ZrPtNiCd (F-43m)

ZrPtNiCd was built from TiPtNiZn (I-4m2) by replacing Zn by Cd, then replacing Ti by Zr.

Method
The geometry is from PBEsol (VASP, 450 eV cutoff) under symmetry constraints. Single-point runs followed with r2SCAN (Quantum ESPRESSO). Values from the machine-learned potential MACE-MPA-0 follow a separate relaxation.

Computing times, on virtual CPUs of a shared Intel Xeon server
Method | k-points | One run
PBEsol (VASP) | 14×14×14 | not given
r2SCAN (Quantum ESPRESSO) | 14×14×14 | 7.4 min on 16 CPUs
r2SCAN-L (VASP) | 14×14×14 | not given
RPA@r2SCAN (VASP) | n/a | not given
MACE-MPA-0 | n/a | under 1 s on 1 CPU
One run is the wall time to compute the 4-atom cell from scratch, at fixed geometry with those k-points, plus any analysis of its bands, orbitals and charges, which differs between methods. The RPA's time for a cell covers about twenty starts of its program, on the primitive cell and several k-meshes, which count as one run.

The cell's proportions changed by 33% as it relaxed. The properties listed below are for a state with no moment on Ni. The density of states is a broadened average over interpolated bands, and can be 20% or more from the value at the Fermi level itself.

Structure
The crystal is cubic (F-43m). Its primitive cell in POSCAR format:
ZrPtNiCd
1.0
-2.2604 2.2604 3.1967
2.2604 -2.2604 3.1967
2.2604 2.2604 -3.1967
Zr Ni Cd Pt
1 1 1 1
Direct
0 0 0
0.25 0.75 0.5
0.5 0.5 0
0.75 0.25 0.5

Properties
Property | Method and value
Formation energy (eV/atom) | PBEsol gives −0.528, MACE-MPA-0 gives −0.510
Volume per atom (Å³) | PBEsol gives 16.33, MACE-MPA-0 gives 17.21
Density of states within 0.4 eV of E_F (states/eV per atom) | PBEsol gives 0.67, r2SCAN gives 0.61

It has no band gap in PBEsol.

Stability
At 0 K, MACE-MPA-0 finds almost no stiffness against one strain. The RPA's numerical error is about 5 meV per atom in a crystal with a clear gap and 15 in one without, or at times three times that, so it doesn't resolve smaller differences. Its formation energies count from magnetic elements whose own energies can be 0.1 to 0.2 eV per atom off. In RPA@r2SCAN (VASP), at the PBEsol geometry and so with some strain energy, this crystal's formation energy from the elements is −0.562 eV/atom.